Trigonal CaBi3Fe3TiO12 from first principles

CaBi3Fe3TiO12 was derived from SrBi3Fe3TiO12 (R3) by replacing Sr by Ca.

Method
Structure relaxed by HSE06 in our DFT code. Relaxed separately: r2SCAN (our DFT code).

Computing times, on virtual CPUs of a shared AMD EPYC server
Method | k-points | One run
HSE06 (our DFT code) | 7×7×7 | 2.6 min on 16 CPUs
r2SCAN (our DFT code) | 7×7×7 | 4.2 min on 4 CPUs
r2SCAN (our DFT code, second run) | 7×7×7 | 3.9 min on 2 CPUs
PBEsol+DMFT (w2dynamics) | 8×8×8 | not given
One run is the wall time to compute the 20-atom cell from scratch, at fixed geometry with those k-points, plus any analysis of its bands, orbitals and charges, which differs between methods. DMFT's k-points and times are for primitive cells, which can have fewer atoms, and one run covers its bands and all the iterations of its loop.

Spin-orbit coupling is left out of the properties listed below, though the crystal holds Bi. Bulk CaBi3Fe3TiO12 was computed with parallel spins. At its relaxed geometry under PBEsol, the lower of two antiparallel starts ends within 15 meV per magnetic atom, so the true order is left open. That test may not hold for HSE06, which finds much larger moments.

Structure
The crystal is trigonal (R3). Its primitive cell in extended XYZ format, in Å:
20
Lattice="-5.5409 0 0 2.7704 -4.7986 0 2.7704 1.5995 9.2686" pbc="T T T"
O -2.431 -3.202 2.015
O 1.213 -1.092 2.015
O -1.552 -0.504 2.015
O -3.901 0.523 4.295
O -0.367 -1.681 4.295
O 1.498 -3.64 4.295
O 3.9 -2.682 6.651
O 1.268 -2.037 6.651
O -2.398 -0.08 6.651
O -1.07 -1.131 8.95
O -0.445 1.492 8.95
O 1.514 -0.361 8.95
Ti -2.77 -1.6 1.175
Fe 0 -3.199 5.756
Fe 2.77 -1.6 8.133
Fe 0 0 3.356
Ca 0 0 0.226
Bi 0 -3.199 2.701
Bi 2.77 -1.6 5.021
Bi 0 0 7.319

Stability
At 0 K, the machine-learned potential MACE-MPA-0 finds no imaginary vibration in a supercell of 80 atoms.

Properties
Property | HSE06 | r2SCAN
Band gap (eV) | 3.07 | 1.11
Formation energy (eV/atom) | −1.852 | −1.926
Spin moment per atom (μB) | 0.75 | 0.75
Volume per atom (Å³) | 12.32 | 12.32

PBEsol in our DFT code disagrees on the band gap, giving 0.00 eV. BEEF-vdW typically makes a semiconductor's gap 0.9 eV too narrow. BEEF-vdW in the program VASP disagrees on the band gap, giving 0.11 eV. Dynamical mean-field theory (PBEsol+DMFT in w2dynamics; U = 7.2 eV and J = 0.82 eV on Fe d; a static U of 8 eV on O p) describes the paramagnet at 600 K. Such results depend on U and J, and a gap is typically 0.6 eV off. The paramagnet is an insulator, whose states are 36% Fe d just below the gap and 2% just above. It has a gap of about 2.5 eV and unscreened d moments of up to 4.7 μB.